Computed properties of Pd6AuCu (P4/mmm)

The starting structure is a calculated one from the Alexandria database (agm005749897).

Method
r2SCAN: meta-GGA DFT (our DFT code), gave the structure
HSE06: hybrid DFT (our DFT code), relaxed for itself
PBEsol: plane-wave DFT (our DFT code), relaxed for itself
MACE-MPA-0: machine-learned potential, relaxed for itself

Computing times, on virtual CPUs of a shared Intel Xeon server
Method | k-points | One run
r2SCAN (our DFT code) | 10×10×5 | 2.4 min on 1 CPU
r2SCAN (VASP) | 10×10×5 | not given
PBEsol (our DFT code) | 10×10×5 | 3 min on 1 CPU
MN12-L (VASP) | 10×10×5 | not given
r2SCAN+SOC (our DFT code) | 10×10×5 | 2.4 min on 2 CPUs
HSE06 (our DFT code) | 8×8×4 | 99 s on 6 CPUs
MACE-MPA-0 | n/a | under 1 s on 1 CPU
One run is the wall time to compute the 8-atom cell from scratch, at fixed geometry with those k-points, plus any analysis of its bands, orbitals and charges, which differs between methods.

HSE06 tends to make a metal's bands too wide and its moments too large, so a GGA is often nearer to measurement. The density of states is a broadened average over interpolated bands, and can be 20% or more from the value at the Fermi level itself. The k-mesh alone can make changes of about 3% in the density of states, so its trend here is hardly resolved.

Structure
data_Pd6AuCu
_symmetry_space_group_name_H-M 'P4/mmm'
_symmetry_Int_Tables_number 123
_cell_length_a 3.905
_cell_length_b 3.905
_cell_length_c 7.781
_cell_angle_alpha 90
_cell_angle_beta 90
_cell_angle_gamma 90
loop_
_atom_site_label
_atom_site_fract_x
_atom_site_fract_y
_atom_site_fract_z
Cu1 0.5 0.5 0
Pd1 0 0 0
Pd2 0 0 0.5
Pd3 0 0.5 0.2395
Au1 0.5 0.5 0.5

Properties
Property | r2SCAN | HSE06 | PBEsol | MACE-MPA-0
Formation energy (eV/atom) | −0.069 | −0.097 | −0.055 | −0.059
Volume per atom (Å³) | 14.83 | 14.91 | 14.48 | 15.35
Bulk modulus (GPa) | n/a | 166 | 197 | 151
Density of states at E_F (states/eV per atom) | 0.97 | 0.75 | 1.03 | n/a
Shear modulus (GPa) | n/a | n/a | 59 | 48
Debye temperature from elasticity (K) | n/a | n/a | 293 | 269

It has no band gap in r2SCAN, and the states at the Fermi level are mainly Pd d. It has none in HSE06 either. With 13×13×7 k-points in place of 10×10×5, r2SCAN gives a density of states at E_F of 1.07 states/eV per atom.

Stability
At 0 K, PBEsol finds no imaginary vibration at the zone centre.